Relaxed structures: K4ZnP2

One point defect at a time was put into strained K4ZnP2: P vacancy; K vacancy (10-fold site); Zn vacancy. The perfect cell has 28 atoms. Its lattice was held, and the atoms relaxed.

K4ZnP2 (R-3m), under +1% of biaxial strain in the (0001) plane, relaxed in PBEsol:
{"group": "R-3m", "cell": {"a": 5.633, "c": 25.827}, "sites": [["K", "6c", 0, 0, 0.2088], ["K", "6c", 0, 0, 0.3859], ["P", "6c", 0, 0, 0.085], ["Zn", "3a", 0, 0, 0]]}

A neutral P vacancy in K4ZnP2 (R-3m), under +1% of biaxial strain in the (0001) plane, 28-atom cell, spin-polarized, relaxed in PBEsol:
{"group": "R3m", "cell": {"a": 11.266, "c": 25.827}, "sites": [["K", "3a", 0, 0, 0.1208], ["K", "3a", 0, 0, 0.2909], ["K", "3a", 0, 0, 0.7052], ["K", "3a", 0, 0, 0.8922], ["K", "9b", 0.0074, 0.5037, 0.2904], ["K", "9b", 0.0182, 0.5091, 0.709], ["K", "9b", 0.1681, 0.3362, 0.2175], ["K", "9b", 0.1724, 0.3448, 0.4518], ["P", "3a", 0, 0, 0.5741], ["P", "9b", 0.1667, 0.3334, 0.7493], ["P", "9b", 0.1679, 0.3357, 0.9196], ["Zn", "3a", 0, 0, 0.4851], ["Zn", "9b", 0.1667, 0.3334, 0.8346]]}

A neutral K vacancy (10-fold site) in K4ZnP2 (R-3m), under +1% of biaxial strain in the (0001) plane, 28-atom cell, spin-polarized, relaxed in PBEsol:
{"group": "R3m", "cell": {"a": 11.266, "c": 25.827}, "sites": [["K", "3a", 0, 0, 0.1032], ["K", "3a", 0, 0, 0.7112], ["K", "3a", 0, 0, 0.8816], ["K", "9b", 0.0044, 0.5022, 0.1197], ["K", "9b", 0.0305, 0.5153, 0.8968], ["K", "9b", 0.1667, 0.3335, 0.6224], ["K", "9b", 0.178, 0.356, 0.0372], ["P", "3a", 0, 0, 0.4208], ["P", "3a", 0, 0, 0.5902], ["P", "9b", 0.0174, 0.5087, 0.5809], ["P", "9b", 0.1668, 0.3336, 0.7451], ["Zn", "3a", 0, 0, 0.5057], ["Zn", "9b", 0.0025, 0.5013, 0.4965]]}

A neutral Zn vacancy in K4ZnP2 (R-3m), under +1% of biaxial strain in the (0001) plane, 28-atom cell, relaxed in PBEsol:
{"group": "R-3m", "cell": {"a": 11.266, "c": 25.827}, "sites": [["K", "6c", 0, 0, 0.2206], ["K", "6c", 0, 0, 0.3943], ["K", "18h", 0.0081, 0.5041, 0.6288], ["K", "18h", 0.013, 0.5065, 0.7895], ["P", "6c", 0, 0, 0.046], ["P", "18h", 0.0007, 0.5003, 0.915], ["Zn", "9e", 0, 0.5, 0]]}
